Crystal record: TaMo3Ru10Co2 (I4/mmm)

This crystal was derived from Ta2Ru5Co (P4/mmm; itself made from TaRu3 by substitution) by replacing 75% of the Ta by Mo in an ordered pattern.

How was it computed?
VASP relaxed the cell in r2SCAN, with PBE PAW potentials (Co, Mo_sv, Ru_pv, Ta_pv), a 450 eV cutoff, Gaussian smearing of 0.1 eV. A copy was also relaxed with the machine-learned potential SevenNet-0.

Computing times, on virtual CPUs of a shared Intel Xeon server
Method | k-points | One run
r2SCAN (VASP) | 6×6×6 | 3.3 min on 16 CPUs
SevenNet-0 | n/a | under 1 s on 1 CPU
One run is the wall time to compute the 16-atom cell from scratch, at fixed geometry with those k-points, plus any analysis of its bands, orbitals and charges, which differs between methods.

The properties listed below are for a state with no moment on Co. The density of states is a broadened average over interpolated bands, and can be 20% or more from the value at the Fermi level itself.

What does the calculation predict?
Property | Method and value
Formation energy (eV/atom) | r2SCAN gives −0.016, SevenNet-0 gives −0.068
Volume per atom (Å³) | r2SCAN gives 13.75, SevenNet-0 gives 14.19
Bulk modulus (GPa) | SevenNet-0 gives 249
Density of states within 0.4 eV of E_F (states/eV per atom) | r2SCAN gives 0.96

It has no band gap in r2SCAN, and the states at the Fermi level are mainly Ru d.

What is known of its stability?
At 0 K, SevenNet-0 finds no imaginary vibration in a supercell of 64 atoms. Its r2SCAN energy of mixing from Ta2Ru5Co and Mo2Ru5Co in the P4/mmm structure is −5 meV/atom.

Where are the atoms?
data_TaMo3Ru10Co2
_symmetry_space_group_name_H-M 'I4/mmm'
_symmetry_Int_Tables_number 139
_cell_length_a 5.395
_cell_length_b 5.395
_cell_length_c 15.119
_cell_angle_alpha 90
_cell_angle_beta 90
_cell_angle_gamma 90
loop_
_atom_site_label
_atom_site_fract_x
_atom_site_fract_y
_atom_site_fract_z
Co1 0 0.5 0.25
Ru1 0.2533 0.2533 0.1298
Ru2 0 0.5 0
Mo1 0 0 0.5
Ta1 0 0 0
Mo2 0 0 0.2494